Orthorhombic K2Tl3FeO4 from first principles

The starting structure is that of Rb2Li3GaO4 (Ibam), with Ga replaced by Fe, Li replaced by Tl, and Rb replaced by K.

VASP relaxed the atoms and the lattice in PBE+U, with PBE PAW potentials (O, K_sv, Fe_pv, Tl_d), a 520 eV cutoff, Gaussian smearing of 0.05 eV, U = 5.3 eV on Fe d and 4×4×4 k-points along the computed cell's own vectors. r2SCAN was run once at that geometry, with no U, from the same starting spins. The spins are collinear and spin–orbit coupling is left out, so no moment has an orbital part. An atom's moment is the part within a sphere round it, so the atoms' moments needn't add up to the cell's. In a test, such moments on V to Ni lay typically 0.2 to 0.4 μB from measured ordered moments. In a test, a search of spin orders like the one below ended with antiparallel spins for three in four known antiferromagnets, and with parallel ones for seven in eight ferromagnets.

Computing times, on virtual CPUs of a shared Intel Xeon server
Method | k-points | Work | Runs | Total CPU time
PBE+U (VASP) | 4×4×4 | 1 cell of 20 atoms, relaxed | 13 | 14 h
r2SCAN (VASP) | 4×4×4 | 1 cell of 20 atoms, fixed geometry | 1 | 2.2 h
A total includes any relaxation, mostly from another method's geometry, and further runs for band edges, spin states, other properties or references, whose cells and meshes can differ.

A machine-learned potential finds that the relaxed structure, once disturbed, distorts and gains about 131 meV per atom or more. The atoms moved far, or the cell changed much in shape, as it relaxed. So its bonds may not be those of the starting structure. The PBE+U formation energy is against the pure elements, each relaxed by the same method but with no U on Fe. It includes the fitted corrections of Wang et al. (2021) that the Materials Project uses: −0.687 eV for each O and −2.256 eV for each Fe. In a test on known compounds, such values lay typically 0.05 eV per atom from measured enthalpies, and over 0.18 in one case of ten. It doesn't show whether the crystal is stable against other compounds.

The crystal is orthorhombic (Ibam). Its 20-atom cell in POSCAR format:
K2Tl3FeO4
1.0
-3.2517 7.0803 6.1311
3.2517 -7.0803 6.1311
3.2517 7.0803 -6.1311
O K Fe Tl
8 4 2 6
Direct
0.4258 0.6925 0.4302
0.5742 0.3075 0.5698
0.2623 0.9956 0.5698
0.2377 0.8075 0.7333
0.7377 0.0044 0.4302
0.7623 0.1925 0.2667
0.0742 0.5044 0.2667
0.9258 0.4956 0.7333
0.067 0.3178 0.3848
0.933 0.6822 0.6152
0.567 0.1822 0.7492
0.433 0.8178 0.2508
0.25 0.75 0.5
0.75 0.25 0.5
0.5369 0.25 0.2869
0.4631 0.75 0.7131
0.9631 0.25 0.7131
0.0369 0.75 0.2869
0.25 0.25 0
0.75 0.75 0

Spin moments in μB, in the same order of atoms:
PBE+U: 0.17 −0.17 0.17 0.17 −0.17 −0.17 0.17 −0.17 0.00 0.00 0.00 0.00 4.12 −4.12 0.00 0.00 0.00 0.00 −0.01 0.01
r2SCAN: 0.23 −0.23 0.23 0.23 −0.23 −0.23 0.23 −0.23 0.00 0.00 0.00 0.00 3.88 −3.88 0.01 −0.01 0.01 −0.01 −0.02 0.02

Net spin moment of the 20-atom cell: PBE+U gives 0.00 μB, r2SCAN gives 0.00 μB
Formation energy: PBE+U gives −1.138 eV/atom
Volume: PBE+U gives 28.23 Å³ per atom

In PBE+U the state given has antiparallel spins that cancel, and a gap at the computed k-points. Its spins started with sizes of 5 μB on Fe. The crystal was first relaxed from a start with parallel spins, and one other pattern of signs was then tried at that geometry. That lay 2 meV per atom of Fe below the first state, so it was relaxed in its turn and is the one given. The first had parallel spins, with a net moment of 10.00 μB for this cell. So small a difference leaves the true order open. The relaxation kept the symmetry of the atoms and their starting spins. Any distortions of under 0.02 Å were then averaged out.